Relaxed structures: NbMo3Se6Te2

In NbMo3Se6Te2, every Mo atom was replaced by Zr, W or Re. Each began in the structure of NbMo3Se6Te2, and the atoms and the lattice relaxed within its symmetry.

NbZr3Se6Te2 (P3m1), relaxed in rev-vdW-DF2 (VASP):
{"group": "P3m1", "cell": {"a": 3.674, "c": 26.161}, "sites": [["Nb", "1b", "1/3", "2/3", 0.6238], ["Se", "1b", "1/3", "2/3", 0.32], ["Se", "1b", "1/3", "2/3", 0.4491], ["Se", "1b", "1/3", "2/3", 0.7983], ["Se", "1c", "2/3", "1/3", 0.0597], ["Se", "1c", "2/3", "1/3", 0.5624], ["Se", "1c", "2/3", "1/3", 0.685], ["Te", "1b", "1/3", "2/3", 0.9368], ["Te", "1c", "2/3", "1/3", 0.1983], ["Zr", "1b", "1/3", "2/3", 0.1217], ["Zr", "1c", "2/3", "1/3", 0.3849], ["Zr", "1c", "2/3", "1/3", 0.8598]]}

NbW3Se6Te2 (P3m1), relaxed in r2SCAN+D3(BJ) (VASP):
{"group": "P3m1", "cell": {"a": 3.395, "c": 26.505}, "sites": [["Nb", "1b", "1/3", "2/3", 0.6242], ["Se", "1b", "1/3", "2/3", 0.3192], ["Se", "1b", "1/3", "2/3", 0.4424], ["Se", "1b", "1/3", "2/3", 0.8051], ["Se", "1c", "2/3", "1/3", 0.0617], ["Se", "1c", "2/3", "1/3", 0.5606], ["Se", "1c", "2/3", "1/3", 0.6876], ["Te", "1b", "1/3", "2/3", 0.9365], ["Te", "1c", "2/3", "1/3", 0.1933], ["W", "1b", "1/3", "2/3", 0.1228], ["W", "1c", "2/3", "1/3", 0.3807], ["W", "1c", "2/3", "1/3", 0.866]]}

NbW3Se6Te2 (P3m1), relaxed in rev-vdW-DF2 (VASP):
{"group": "P3m1", "cell": {"a": 3.396, "c": 26.508}, "sites": [["Nb", "1b", "1/3", "2/3", 0.6241], ["Se", "1b", "1/3", "2/3", 0.3183], ["Se", "1b", "1/3", "2/3", 0.4431], ["Se", "1b", "1/3", "2/3", 0.8043], ["Se", "1c", "2/3", "1/3", 0.061], ["Se", "1c", "2/3", "1/3", 0.5598], ["Se", "1c", "2/3", "1/3", 0.6882], ["Te", "1b", "1/3", "2/3", 0.9374], ["Te", "1c", "2/3", "1/3", 0.1942], ["W", "1b", "1/3", "2/3", 0.1229], ["W", "1c", "2/3", "1/3", 0.3807], ["W", "1c", "2/3", "1/3", 0.866]]}

NbRe3Se6Te2 (P3m1), unstable to distortion according to a learned potential, relaxed in rev-vdW-DF2 (VASP):
{"group": "P3m1", "cell": {"a": 3.407, "c": 25.809}, "sites": [["Nb", "1b", "1/3", "2/3", 0.6228], ["Re", "1b", "1/3", "2/3", 0.1225], ["Re", "1c", "2/3", "1/3", 0.3812], ["Re", "1c", "2/3", "1/3", 0.8649], ["Se", "1b", "1/3", "2/3", 0.3194], ["Se", "1b", "1/3", "2/3", 0.4429], ["Se", "1b", "1/3", "2/3", 0.8037], ["Se", "1c", "2/3", "1/3", 0.0617], ["Se", "1c", "2/3", "1/3", 0.5571], ["Se", "1c", "2/3", "1/3", 0.6884], ["Te", "1b", "1/3", "2/3", 0.9386], ["Te", "1c", "2/3", "1/3", 0.1968]]}

NbZr3Se6Te2 (P3m1), held on the lattice of NbMo3Se6Te2, relaxed in r2SCAN+D3(BJ) (VASP):
{"group": "P3m1", "cell": {"a": 3.398, "c": 26.4}, "sites": [["Nb", "1b", "1/3", "2/3", 0.6229], ["Se", "1b", "1/3", "2/3", 0.319], ["Se", "1b", "1/3", "2/3", 0.4514], ["Se", "1b", "1/3", "2/3", 0.7944], ["Se", "1c", "2/3", "1/3", 0.0565], ["Se", "1c", "2/3", "1/3", 0.5599], ["Se", "1c", "2/3", "1/3", 0.6862], ["Te", "1b", "1/3", "2/3", 0.9411], ["Te", "1c", "2/3", "1/3", 0.2032], ["Zr", "1b", "1/3", "2/3", 0.1212], ["Zr", "1c", "2/3", "1/3", 0.3856], ["Zr", "1c", "2/3", "1/3", 0.8588]]}

NbZr3Se6Te2 (P3m1), held on the lattice of NbMo3Se6Te2, relaxed in rev-vdW-DF2 (VASP):
{"group": "P3m1", "cell": {"a": 3.397, "c": 26.38}, "sites": [["Nb", "1b", "1/3", "2/3", 0.6226], ["Se", "1b", "1/3", "2/3", 0.3177], ["Se", "1b", "1/3", "2/3", 0.452], ["Se", "1b", "1/3", "2/3", 0.7934], ["Se", "1c", "2/3", "1/3", 0.0552], ["Se", "1c", "2/3", "1/3", 0.5589], ["Se", "1c", "2/3", "1/3", 0.6869], ["Te", "1b", "1/3", "2/3", 0.9427], ["Te", "1c", "2/3", "1/3", 0.2049], ["Zr", "1b", "1/3", "2/3", 0.1213], ["Zr", "1c", "2/3", "1/3", 0.3853], ["Zr", "1c", "2/3", "1/3", 0.859]]}
